Relaxed structures: Ga5Ge

Films of Ga5Ge with (010) faces were cut to different thicknesses. Each has the bulk's composition, and bare surfaces. The in-plane lattice was held at the bulk's, and all atoms relaxed.

The (010) surface of Ga5Ge (Cmmm), 6.0 Å film, relaxed in r2SCAN:
6
Lattice="3.8708 0 0 0 4.7874 0 0 0 16.9806" pbc="T T F"
Ga 1.935 2.394 6.413
Ga 0 0 6.545
Ge 1.935 0 8.49
Ga 0 2.394 8.49
Ga 0 0 10.436
Ga 1.935 2.394 10.568

The (010) surface of Ga5Ge (Cmmm), 6.0 Å film, relaxed in PBEsol:
6
Lattice="3.8572 0 0 0 4.6852 0 0 0 16.9806" pbc="T T F"
Ga 0 0 6.413
Ga 1.929 2.343 6.434
Ge 1.929 0 8.49
Ga 0 2.343 8.49
Ga 1.929 2.343 10.546
Ga 0 0 10.567

The (010) surface of Ga5Ge (Cmmm), 17.9 Å film, relaxed in r2SCAN:
18
Lattice="3.8708 0 0 0 4.7874 0 0 0 28.8834" pbc="T T F"
Ga 1.935 2.394 6.545
Ga 0 0 6.61
Ge 1.935 0 8.586
Ga 0 2.394 8.57
Ga 0 0 10.514
Ga 1.935 2.394 10.495
Ga 1.935 0 12.479
Ga 0 2.394 12.488
Ga 0 0 14.442
Ge 1.935 2.394 14.442
Ga 1.935 0 16.405
Ga 0 2.394 16.396
Ga 0 0 18.37
Ga 1.935 2.394 18.389
Ge 1.935 0 20.298
Ga 0 2.394 20.314
Ga 0 0 22.274
Ga 1.935 2.394 22.339

The (010) surface of Ga5Ge (Cmmm), 17.9 Å film, relaxed in PBEsol:
18
Lattice="3.8572 0 0 0 4.6852 0 0 0 28.8834" pbc="T T F"
Ga 1.929 2.343 6.477
Ga 0 0 6.557
Ge 1.929 0 8.548
Ga 0 2.343 8.534
Ga 0 0 10.502
Ga 1.929 2.343 10.491
Ga 1.929 0 12.475
Ga 0 2.343 12.478
Ga 0 0 14.442
Ge 1.929 2.343 14.442
Ga 1.929 0 16.408
Ga 0 2.343 16.406
Ga 0 0 18.381
Ga 1.929 2.343 18.393
Ge 1.929 0 20.335
Ga 0 2.343 20.349
Ga 0 0 22.327
Ga 1.929 2.343 22.406
